Relaxed structures: MgPd2

Films of MgPd2 with (001) faces were cut to different thicknesses. Each has the bulk's composition, and bare surfaces. The in-plane lattice was held at the bulk's, and all atoms relaxed.

MgPd2 (Pnma), relaxed in r2SCAN+SOC:
{"group": "Pnma", "cell": {"a": 5.482, "b": 4.132, "c": 8.101}, "sites": [["Mg", "4c", 0.1653, 0.25, 0.9022], ["Pd", "4c", 0.0707, 0.25, 0.236], ["Pd", "4c", 0.1558, 0.25, 0.5729]]}

The (001) surface of MgPd2 (Pnma), 4.1 Å film, relaxed in r2SCAN:
6
Lattice="5.4833 0 0 0 4.132 0 0 0 15.849" pbc="T T F"
Mg 4.604 3.099 6.646
Pd 1.862 3.099 6.681
Pd 0.491 1.033 7.925
Pd 3.233 1.033 7.925
Mg 1.862 3.099 9.203
Pd 4.604 3.099 9.168

The (001) surface of MgPd2 (Pnma), 4.1 Å film, relaxed in PBEsol:
6
Lattice="5.4649 0 0 0 4.0797 0 0 0 15.849" pbc="T T F"
Mg 4.588 3.06 6.606
Pd 1.856 3.06 6.711
Pd 0.49 1.02 7.924
Pd 3.222 1.02 7.925
Pd 4.588 3.06 9.138
Mg 1.856 3.06 9.243

The (001) surface of MgPd2 (Pnma), 4.1 Å film, relaxed in r2SCAN+SOC:
6
Lattice="5.4816 0 0 0 4.1324 0 0 0 15.849" pbc="T T F"
Mg 4.602 3.099 6.641
Pd 1.862 3.099 6.685
Pd 0.491 1.033 7.925
Pd 3.232 1.033 7.925
Mg 1.862 3.099 9.208
Pd 4.602 3.099 9.164

The (001) surface of MgPd2 (Pnma), 8.1 Å film, relaxed in r2SCAN:
12
Lattice="5.4833 0 0 0 4.132 0 0 0 19.9037" pbc="T T F"
Pd 1.777 3.099 6.664
Mg 4.494 3.099 6.709
Pd 0.386 1.033 7.836
Pd 3.139 1.033 7.959
Mg 1.851 3.099 9.217
Pd 4.634 3.099 9.328
Pd 0.849 1.033 10.575
Mg 3.632 1.033 10.687
Pd 2.345 3.099 11.944
Pd 5.098 3.099 12.068
Mg 0.989 1.033 13.195
Pd 3.706 1.033 13.24

The (001) surface of MgPd2 (Pnma), 8.1 Å film, relaxed in PBEsol:
12
Lattice="5.4649 0 0 0 4.0797 0 0 0 19.9037" pbc="T T F"
Pd 1.825 3.06 6.677
Mg 4.542 3.06 6.675
Pd 0.442 1.02 7.862
Pd 3.185 1.02 7.942
Mg 1.867 3.06 9.225
Pd 4.647 3.06 9.307
Pd 0.818 1.02 10.597
Mg 3.598 1.02 10.679
Pd 2.28 3.06 11.962
Pd 5.023 3.06 12.042
Mg 0.923 1.02 13.229
Pd 3.639 1.02 13.227

The (001) surface of MgPd2 (Pnma), 8.1 Å film, relaxed in r2SCAN+SOC:
12
Lattice="5.4816 0 0 0 4.1324 0 0 0 19.9037" pbc="T T F"
Pd 1.778 3.099 6.666
Mg 4.494 3.099 6.708
Pd 0.388 1.033 7.837
Pd 3.14 1.033 7.958
Mg 1.852 3.099 9.219
Pd 4.634 3.099 9.328
Pd 0.847 1.033 10.576
Mg 3.629 1.033 10.685
Pd 2.342 3.099 11.946
Pd 5.094 3.099 12.067
Mg 0.987 1.033 13.196
Pd 3.704 1.033 13.237

The (001) surface of MgPd2 (Pnma), 12.2 Å film, relaxed in r2SCAN+SOC:
18
Lattice="5.4816 0 0 0 4.1324 0 0 0 23.9583" pbc="T T F"
Pd 1.809 3.099 6.647
Mg 4.525 3.099 6.737
Pd 0.424 1.033 7.827
Pd 3.175 1.033 7.958
Mg 1.877 3.099 9.196
Pd 4.659 3.099 9.361
Pd 0.874 1.033 10.573
Mg 3.67 1.033 10.718
Pd 2.385 3.099 11.868
Pd 5.126 3.099 12.091
Mg 0.93 1.033 13.241
Pd 3.615 1.033 13.386
Pd 1.918 3.099 14.598
Mg 4.618 3.099 14.762
Pd 0.434 1.033 16
Pd 3.165 1.033 16.132
Mg 1.784 3.099 17.221
Pd 4.55 3.099 17.311

The (001) surface of MgPd2 (Pnma), 16.2 Å film, relaxed in r2SCAN:
24
Lattice="5.4833 0 0 0 4.132 0 0 0 28.013" pbc="T T F"
Pd 1.781 3.099 6.651
Mg 4.496 3.099 6.743
Pd 0.392 1.033 7.829
Pd 3.144 1.033 7.967
Mg 1.851 3.099 9.199
Pd 4.632 3.099 9.369
Pd 0.853 1.033 10.57
Mg 3.648 1.033 10.733
Pd 2.365 3.099 11.869
Pd 5.107 3.099 12.092
Mg 0.913 1.033 13.226
Pd 3.604 1.033 13.411
Pd 1.88 3.099 14.602
Mg 4.57 3.099 14.787
Pd 0.376 1.033 15.921
Pd 3.118 1.033 16.144
Mg 1.836 3.099 17.28
Pd 4.631 3.099 17.442
Pd 0.852 1.033 18.644
Mg 3.632 1.033 18.814
Pd 2.339 3.099 20.046
Pd 5.091 3.099 20.184
Mg 0.987 1.033 21.27
Pd 3.702 1.033 21.362

The (001) surface of MgPd2 (Pnma), 16.2 Å film, relaxed in PBEsol:
24
Lattice="5.4649 0 0 0 4.0797 0 0 0 28.013" pbc="T T F"
Pd 1.811 3.06 6.66
Mg 4.526 3.06 6.7
Pd 0.432 1.02 7.844
Pd 3.175 1.02 7.946
Mg 1.861 3.06 9.205
Pd 4.636 3.06 9.339
Pd 0.815 1.02 10.576
Mg 3.605 1.02 10.725
Pd 2.3 3.06 11.892
Pd 5.032 3.06 12.059
Mg 0.879 1.02 13.23
Pd 3.56 1.02 13.397
Pd 1.905 3.06 14.616
Mg 4.586 3.06 14.782
Pd 0.433 1.02 15.954
Pd 3.165 1.02 16.121
Mg 1.86 3.06 17.288
Pd 4.65 3.06 17.437
Pd 0.828 1.02 18.674
Mg 3.604 1.02 18.808
Pd 2.289 3.06 20.067
Pd 5.033 3.06 20.169
Mg 0.939 1.02 21.313
Pd 3.654 1.02 21.353

The (001) surface of MgPd2 (Pnma), 16.2 Å film, relaxed in r2SCAN+SOC:
24
Lattice="5.4816 0 0 0 4.1324 0 0 0 28.013" pbc="T T F"
Pd 1.779 3.099 6.652
Mg 4.494 3.099 6.738
Pd 0.392 1.033 7.829
Pd 3.143 1.033 7.964
Mg 1.85 3.099 9.199
Pd 4.63 3.099 9.366
Pd 0.849 1.033 10.57
Mg 3.644 1.033 10.731
Pd 2.36 3.099 11.87
Pd 5.101 3.099 12.089
Mg 0.911 1.033 13.226
Pd 3.601 1.033 13.409
Pd 1.881 3.099 14.604
Mg 4.571 3.099 14.787
Pd 0.38 1.033 15.923
Pd 3.121 1.033 16.143
Mg 1.838 3.099 17.282
Pd 4.632 3.099 17.443
Pd 0.852 1.033 18.647
Mg 3.632 1.033 18.814
Pd 2.338 3.099 20.049
Pd 5.089 3.099 20.184
Mg 0.987 1.033 21.275
Pd 3.703 1.033 21.361
